Relaxed structures: GaN

In GaN, one Ga atom in 16 was replaced by Mg, Al or Fe. All runs used one cell of 32 atoms, in which the atoms and the lattice relaxed.

Mg substituting for Ga in GaN (F-43m), 1 in 16, relaxed in PBEsol (VASP):
{"group": "I-43m", "cell": {"a": 9.016}, "sites": [["Ga", "6b", 0, 0, 0.5], ["Ga", "24g", 0.0013, 0.2499, 0.7501], ["Mg", "2a", 0, 0, 0], ["N", "8c", 0.1307, 0.1307, 0.8693], ["N", "24g", 0.1241, 0.1241, 0.3748]]}

Al substituting for Ga in GaN (F-43m), 1 in 16, relaxed in PBEsol (VASP):
{"group": "I-43m", "cell": {"a": 8.978}, "sites": [["Al", "2a", 0, 0, 0], ["Ga", "6b", 0, 0, 0.5], ["Ga", "24g", 0.0001, 0.2493, 0.7507], ["N", "8c", 0.122, 0.122, 0.878], ["N", "24g", 0.1249, 0.3747, 0.6253]]}

Fe substituting for Ga in GaN (F-43m), 1 in 16, spin-polarized, relaxed in PBEsol (VASP):
{"group": "I-43m", "cell": {"a": 8.995}, "sites": [["Fe", "2a", 0, 0, 0], ["Ga", "6b", 0, 0, 0.5], ["Ga", "24g", 0.0004, 0.25, 0.25], ["N", "8c", 0.1255, 0.1255, 0.8745], ["N", "24g", 0.1249, 0.3751, 0.6249]]}
